Relaxed structures: HfVSe4

In HfVSe4, every V atom was replaced by Ti or Zr. Each began in the structure of HfVSe4, and the atoms and the lattice relaxed within its symmetry.

HfTiSe4 (Pc), relaxed in PBEsol (VASP):
{"group": "Pc", "cell": {"a": 6.403, "b": 6.037, "c": 6.837, "beta": 98.15}, "sites": [["Hf", "2a", 0.2978, 0.2043, 0.6861], ["Se", "2a", 0.0442, 0.021, 0.9101], ["Se", "2a", 0.4052, 0.4265, 0.3746], ["Se", "2a", 0.5662, 0.0614, 0.0293], ["Se", "2a", 0.927, 0.4825, 0.6328], ["Ti", "2a", 0.7597, 0.2587, 0.367]]}

HfZrSe4 (Pc), relaxed in PBEsol (VASP):
{"group": "Pc", "cell": {"a": 6.264, "b": 6.658, "c": 6.538, "beta": 98.12}, "sites": [["Hf", "2a", 0.2909, 0.1901, 0.6949], ["Se", "2a", 0.0882, 0.1227, 0.3086], ["Se", "2a", 0.4157, 0.4745, 0.9995], ["Se", "2a", 0.5797, 0.026, 0.0003], ["Se", "2a", 0.9157, 0.3743, 0.6942], ["Zr", "2a", 0.7099, 0.311, 0.3025]]}

HfZrSe4 (Pc), held on the lattice of HfVSe4, relaxed in PBEsol (VASP):
{"group": "Pc", "cell": {"a": 6.263, "b": 6.252, "c": 6.606, "beta": 95.17}, "sites": [["Hf", "2a", 0.3004, 0.1821, 0.6979], ["Se", "2a", 0.0871, 0.1211, 0.3216], ["Se", "2a", 0.4035, 0.4693, 0.0026], ["Se", "2a", 0.5916, 0.0297, 0.9967], ["Se", "2a", 0.9176, 0.3767, 0.6818], ["Zr", "2a", 0.6999, 0.3196, 0.2995]]}
